Relaxed structures: Ta4NbC5

The outermost plane of Ta on both faces of a (001) film of Ta4NbC5 was replaced by Ti, V or Hf. The film has 40 atoms in its cell. They relaxed, at the in-plane lattice that an earlier step gave it.

A (001) film of Ta4NbC5, about 9 Å thick, relaxed in PBEsol:
40
Lattice="7.0218 0 0 0 7.0218 0 0 0 19.6503" pbc="T T F"
C 4.904 0.704 6.448
C 0.704 2.117 6.448
C 3.511 3.511 6.429
C 6.318 4.904 6.448
C 2.117 6.318 6.448
Nb 0 0 6.627
Ta 2.806 1.405 6.633
Ta 5.617 2.806 6.633
Ta 1.405 4.216 6.633
Ta 4.216 5.617 6.633
C 0 0 8.664
C 2.806 1.389 8.672
C 5.633 2.806 8.672
C 1.389 4.216 8.672
C 4.216 5.633 8.672
Ta 4.916 0.717 8.782
Ta 0.717 2.105 8.782
Nb 3.511 3.511 8.793
Ta 6.305 4.916 8.782
Ta 2.105 6.305 8.782
Nb 0 0 10.858
Ta 2.794 1.405 10.868
Ta 5.616 2.794 10.868
Ta 1.405 4.228 10.868
Ta 4.228 5.616 10.868
C 4.9 0.705 10.978
C 0.705 2.122 10.978
C 3.511 3.511 10.986
C 6.317 4.9 10.978
C 2.122 6.317 10.978
Ta 4.916 0.705 13.018
Ta 0.705 2.106 13.018
Nb 3.511 3.511 13.023
Ta 6.317 4.916 13.018
Ta 2.106 6.317 13.018
C 0 0 13.221
C 2.807 1.394 13.202
C 5.628 2.807 13.202
C 1.394 4.215 13.202
C 4.215 5.628 13.202

A (001) film of Ta4NbC5, about 9 Å thick, relaxed in r2SCAN:
40
Lattice="7.0218 0 0 0 7.0218 0 0 0 19.6503" pbc="T T F"
C 4.902 0.705 6.422
C 0.705 2.12 6.422
C 3.511 3.511 6.402
C 6.317 4.902 6.422
C 2.12 6.317 6.422
Nb 0 0 6.603
Ta 2.806 1.405 6.612
Ta 5.617 2.806 6.612
Ta 1.405 4.215 6.612
Ta 4.215 5.617 6.612
C 0 0 8.642
C 2.806 1.386 8.654
C 5.636 2.806 8.654
C 1.386 4.216 8.654
C 4.216 5.636 8.654
Ta 4.916 0.72 8.785
Ta 0.72 2.106 8.785
Nb 3.511 3.511 8.797
Ta 6.302 4.916 8.785
Ta 2.106 6.302 8.785
Nb 0 0 10.853
Ta 2.791 1.405 10.865
Ta 5.616 2.791 10.865
Ta 1.405 4.231 10.865
Ta 4.231 5.616 10.865
C 4.896 0.705 10.997
C 0.705 2.125 10.997
C 3.511 3.511 11.008
C 6.317 4.896 10.997
C 2.125 6.317 10.997
Ta 4.916 0.704 13.038
Ta 0.704 2.106 13.038
Nb 3.511 3.511 13.047
Ta 6.317 4.916 13.038
Ta 2.106 6.317 13.038
C 0 0 13.249
C 2.806 1.391 13.228
C 5.63 2.806 13.228
C 1.391 4.216 13.228
C 4.216 5.63 13.228

A (001) film of Ta4NbC5, about 9 Å thick, with Ti for the outermost Ta, relaxed in PBEsol:
40
Lattice="7.0218 0 0 0 7.0218 0 0 0 19.7927" pbc="T T F"
C 4.899 0.711 6.589
C 0.711 2.123 6.589
C 3.511 3.511 6.604
C 6.311 4.899 6.589
C 2.123 6.311 6.589
Nb 0 0 6.694
Ti 2.818 1.411 6.706
Ti 5.611 2.818 6.706
Ti 1.411 4.204 6.706
Ti 4.204 5.611 6.706
C 0 0 8.739
Ta 4.894 0.724 8.799
C 2.801 1.39 8.758
Ta 0.724 2.128 8.799
C 5.632 2.801 8.758
Nb 3.511 3.511 8.818
C 1.39 4.221 8.758
Ta 6.297 4.894 8.799
C 4.221 5.632 8.758
Ta 2.128 6.297 8.799
Nb 0 0 10.975
C 4.901 0.71 11.035
Ta 2.786 1.383 10.994
C 0.71 2.121 11.035
Ta 5.639 2.786 10.994
Ta 1.383 4.235 10.994
C 6.312 4.901 11.035
Ta 4.235 5.639 10.994
C 2.121 6.312 11.035
C 3.511 3.511 11.054
Ti 4.922 0.693 13.087
Ti 0.693 2.1 13.087
Nb 3.511 3.511 13.099
Ti 6.329 4.922 13.087
Ti 2.1 6.329 13.087
C 0 0 13.189
C 2.8 1.388 13.204
C 5.634 2.8 13.204
C 1.388 4.222 13.204
C 4.222 5.634 13.204

A (001) film of Ta4NbC5, about 9 Å thick, with Ti for the outermost Ta, relaxed in r2SCAN:
40
Lattice="7.0218 0 0 0 7.0218 0 0 0 19.7927" pbc="T T F"
C 4.897 0.713 6.569
C 0.713 2.125 6.569
C 3.511 3.511 6.581
C 6.309 4.897 6.569
C 2.125 6.309 6.569
Nb 0 0 6.669
Ti 2.822 1.412 6.678
Ti 5.61 2.822 6.678
Ti 1.412 4.2 6.678
Ti 4.2 5.61 6.678
C 0 0 8.72
C 2.8 1.387 8.746
C 5.635 2.8 8.746
C 1.387 4.222 8.746
C 4.222 5.635 8.746
Ta 4.893 0.726 8.791
Ta 0.726 2.129 8.791
Nb 3.511 3.511 8.815
Ta 6.295 4.893 8.791
Ta 2.129 6.295 8.791
Nb 0 0 10.978
C 4.898 0.711 11.047
Ta 2.784 1.382 11.002
C 0.711 2.124 11.047
Ta 5.64 2.784 11.002
Ta 1.382 4.237 11.002
C 6.311 4.898 11.047
Ta 4.237 5.64 11.002
C 2.124 6.311 11.047
C 3.511 3.511 11.073
Ti 4.923 0.689 13.114
Ti 0.689 2.099 13.114
Nb 3.511 3.511 13.124
Ti 6.333 4.923 13.114
Ti 2.099 6.333 13.114
C 0 0 13.212
C 2.798 1.386 13.224
C 5.636 2.798 13.224
C 1.386 4.223 13.224
C 4.223 5.636 13.224

A (001) film of Ta4NbC5, about 9 Å thick, with V for the outermost Ta, relaxed in PBEsol:
40
Lattice="7.0218 0 0 0 7.0218 0 0 0 19.7927" pbc="T T F"
C 4.847 0.714 6.624
C 0.714 2.175 6.624
C 3.511 3.511 6.625
C 6.308 4.847 6.624
C 2.175 6.308 6.624
Nb 0 0 6.689
V 2.897 1.424 6.81
V 5.598 2.897 6.81
V 1.424 4.125 6.81
V 4.125 5.598 6.81
C 0 0 8.725
C 2.812 1.391 8.749
C 5.631 2.812 8.749
C 1.391 4.209 8.749
C 4.209 5.631 8.749
Ta 4.907 0.719 8.818
Ta 0.719 2.115 8.818
Nb 3.511 3.511 8.835
Ta 6.303 4.907 8.818
Ta 2.115 6.303 8.818
Nb 0 0 10.958
C 4.902 0.698 11.044
Ta 2.792 1.396 10.975
C 0.698 2.12 11.044
Ta 5.626 2.792 10.975
Ta 1.396 4.23 10.975
C 6.323 4.902 11.044
Ta 4.23 5.626 10.975
C 2.12 6.323 11.044
C 3.511 3.511 11.067
V 4.935 0.614 12.983
V 0.614 2.087 12.983
V 6.408 4.935 12.983
V 2.087 6.408 12.983
Nb 3.511 3.511 13.104
C 0 0 13.167
C 2.797 1.336 13.169
C 5.686 2.797 13.169
C 1.336 4.225 13.169
C 4.225 5.686 13.169

A (001) film of Ta4NbC5, about 9 Å thick, with V for the outermost Ta, relaxed in r2SCAN:
40
Lattice="7.0218 0 0 0 7.0218 0 0 0 19.7927" pbc="T T F"
C 4.841 0.71 6.604
C 0.71 2.181 6.604
C 3.511 3.511 6.604
C 6.312 4.841 6.604
C 2.181 6.312 6.604
Nb 0 0 6.664
V 2.919 1.422 6.79
V 5.6 2.919 6.79
V 1.422 4.103 6.79
V 4.103 5.6 6.79
C 0 0 8.704
C 2.813 1.388 8.739
C 5.634 2.813 8.739
C 1.388 4.208 8.739
C 4.208 5.634 8.739
Ta 4.906 0.721 8.81
Ta 0.721 2.116 8.81
Nb 3.511 3.511 8.832
Ta 6.301 4.906 8.81
Ta 2.116 6.301 8.81
Nb 0 0 10.96
Ta 2.79 1.395 10.982
Ta 5.627 2.79 10.982
Ta 1.395 4.232 10.982
Ta 4.232 5.627 10.982
C 4.899 0.698 11.054
C 0.698 2.123 11.054
C 3.511 3.511 11.089
C 6.324 4.899 11.054
C 2.123 6.324 11.054
V 4.933 0.592 13.002
V 0.592 2.089 13.002
V 6.43 4.933 13.002
V 2.089 6.43 13.002
Nb 3.511 3.511 13.128
C 0 0 13.188
C 2.801 1.33 13.188
C 5.692 2.801 13.188
C 1.33 4.221 13.188
C 4.221 5.692 13.188

A (001) film of Ta4NbC5, about 9 Å thick, with Hf for the outermost Ta, relaxed in PBEsol:
40
Lattice="7.0218 0 0 0 7.0218 0 0 0 19.7927" pbc="T T F"
C 4.943 0.698 6.52
C 0.698 2.079 6.52
C 3.511 3.511 6.475
C 6.324 4.943 6.52
C 2.079 6.324 6.52
Hf 2.808 1.398 6.582
Hf 5.623 2.808 6.582
Hf 1.398 4.214 6.582
Hf 4.214 5.623 6.582
Nb 0 0 6.708
C 0 0 8.757
Ta 4.901 0.719 8.812
C 2.8 1.388 8.763
Ta 0.719 2.121 8.812
C 5.633 2.8 8.763
Nb 3.511 3.511 8.84
C 1.388 4.222 8.763
Ta 6.303 4.901 8.812
C 4.222 5.633 8.763
Ta 2.121 6.303 8.812
Nb 0 0 10.953
C 4.899 0.711 11.03
Ta 2.792 1.39 10.981
C 0.711 2.122 11.03
Ta 5.632 2.792 10.981
C 3.511 3.511 11.036
Ta 1.39 4.229 10.981
C 6.311 4.899 11.03
Ta 4.229 5.632 10.981
C 2.122 6.311 11.03
Nb 3.511 3.511 13.085
Hf 4.909 0.703 13.211
Hf 0.703 2.112 13.211
Hf 6.319 4.909 13.211
Hf 2.112 6.319 13.211
C 0 0 13.318
C 2.813 1.432 13.273
C 5.59 2.813 13.273
C 1.432 4.208 13.273
C 4.208 5.59 13.273

A (001) film of Ta4NbC5, about 9 Å thick, with Hf for the outermost Ta, relaxed in r2SCAN:
40
Lattice="7.0218 0 0 0 7.0218 0 0 0 19.7927" pbc="T T F"
C 3.511 3.511 6.434
C 4.941 0.698 6.495
C 0.698 2.08 6.495
C 6.324 4.941 6.495
C 2.08 6.324 6.495
Hf 2.808 1.4 6.55
Hf 5.622 2.808 6.55
Hf 1.4 4.214 6.55
Hf 4.214 5.622 6.55
Nb 0 0 6.684
C 0 0 8.74
C 2.799 1.386 8.75
C 5.636 2.799 8.75
C 1.386 4.223 8.75
C 4.223 5.636 8.75
Ta 4.9 0.719 8.807
Ta 0.719 2.122 8.807
Nb 3.511 3.511 8.846
Ta 6.303 4.9 8.807
Ta 2.122 6.303 8.807
Nb 0 0 10.947
C 4.897 0.712 11.043
Ta 2.792 1.389 10.985
C 0.712 2.125 11.043
Ta 5.633 2.792 10.985
Ta 1.389 4.23 10.985
C 6.31 4.897 11.043
Ta 4.23 5.633 10.985
C 2.125 6.31 11.043
C 3.511 3.511 11.053
Nb 3.511 3.511 13.109
Hf 4.91 0.703 13.242
Hf 0.703 2.111 13.242
Hf 6.319 4.91 13.242
Hf 2.111 6.319 13.242
C 2.813 1.43 13.298
C 5.591 2.813 13.298
C 1.43 4.208 13.298
C 4.208 5.591 13.298
C 0 0 13.359
